Relaxed structures: Pb2ZrSnO6

In Pb2ZrSnO6, every Pb atom was replaced by Mg, Ge, Sr or Ba. Each began in the structure of Pb2ZrSnO6, and the atoms and the lattice relaxed within its symmetry.

Mg2ZrSnO6 (P4/mmm), unstable to distortion according to a learned potential, relaxed in PBE (VASP):
{"group": "P4/mmm", "cell": {"a": 5.734, "c": 4.087}, "sites": [["Mg", "2f", 0, 0.5, 0], ["O", "1a", 0, 0, 0], ["O", "1c", 0.5, 0.5, 0], ["O", "4k", 0.248, 0.248, 0.5], ["Sn", "1b", 0, 0, 0.5], ["Zr", "1d", 0.5, 0.5, 0.5]]}

Ba2ZrSnO6 (P4/mmm), held on the lattice of Pb2ZrSnO6, relaxed in PBE (VASP):
{"group": "P4/mmm", "cell": {"a": 5.859, "c": 4.18}, "sites": [["Ba", "2f", 0, 0.5, 0], ["O", "1a", 0, 0, 0], ["O", "1c", 0.5, 0.5, 0], ["O", "4k", 0.249, 0.249, 0.5], ["Sn", "1b", 0, 0, 0.5], ["Zr", "1d", 0.5, 0.5, 0.5]]}
